Relaxed structures: HfTi3Si8

Biaxial strain was applied to HfTi3Si8 in the (100) plane. Positive strain is tensile. Indices refer to the conventional cell of the ordered crystal (Amm2). The atoms and the rest of the lattice relaxed, so that the only stress is the imposed one.

HfTi3Si8 (Amm2), -1% biaxial strain in the (100) plane, relaxed in PBEsol (GPAW):
{"group": "Amm2", "cell": {"a": 7.201, "b": 3.527, "c": 13.511}, "sites": [["Hf", "2a", 0, 0, 0.1028], ["Si", "2a", 0, 0, 0.4381], ["Si", "2a", 0, 0, 0.7564], ["Si", "2b", 0.5, 0, 0.4356], ["Si", "2b", 0.5, 0, 0.7507], ["Si", "4c", 0.2535, 0, 0.2526], ["Si", "4c", 0.2583, 0, 0.5553], ["Ti", "2b", 0.5, 0, 0.1044], ["Ti", "4c", 0.2517, 0, 0.8981]]}

HfTi3Si8 (Amm2), -2% biaxial strain in the (100) plane, relaxed in PBEsol (GPAW):
{"group": "Amm2", "cell": {"a": 7.245, "b": 3.491, "c": 13.374}, "sites": [["Hf", "2a", 0, 0, 0.1026], ["Si", "2a", 0, 0, 0.4374], ["Si", "2a", 0, 0, 0.7571], ["Si", "2b", 0.5, 0, 0.4359], ["Si", "2b", 0.5, 0, 0.7511], ["Si", "4c", 0.2536, 0, 0.252], ["Si", "4c", 0.2581, 0, 0.5557], ["Ti", "2b", 0.5, 0, 0.1038], ["Ti", "4c", 0.252, 0, 0.8984]]}

HfTi3Si8 (Amm2), -3% biaxial strain in the (100) plane, relaxed in PBEsol (GPAW):
{"group": "Amm2", "cell": {"a": 7.291, "b": 3.456, "c": 13.238}, "sites": [["Hf", "2a", 0, 0, 0.1023], ["Si", "2a", 0, 0, 0.4366], ["Si", "2a", 0, 0, 0.7578], ["Si", "2b", 0.5, 0, 0.4362], ["Si", "2b", 0.5, 0, 0.7515], ["Si", "4c", 0.2538, 0, 0.2514], ["Si", "4c", 0.2579, 0, 0.556], ["Ti", "2b", 0.5, 0, 0.1033], ["Ti", "4c", 0.2522, 0, 0.8987]]}

HfTi3Si8 (Amm2), -3% biaxial strain in the (100) plane, other dimensions held, relaxed in PBEsol (GPAW):
{"group": "Amm2", "cell": {"a": 7.16, "b": 3.456, "c": 13.238}, "sites": [["Hf", "2a", 0, 0, 0.1023], ["Si", "2a", 0, 0, 0.4367], ["Si", "2a", 0, 0, 0.7573], ["Si", "2b", 0.5, 0, 0.4351], ["Si", "2b", 0.5, 0, 0.7511], ["Si", "4c", 0.2536, 0, 0.2521], ["Si", "4c", 0.2584, 0, 0.5562], ["Ti", "2b", 0.5, 0, 0.1035], ["Ti", "4c", 0.2521, 0, 0.8988]]}
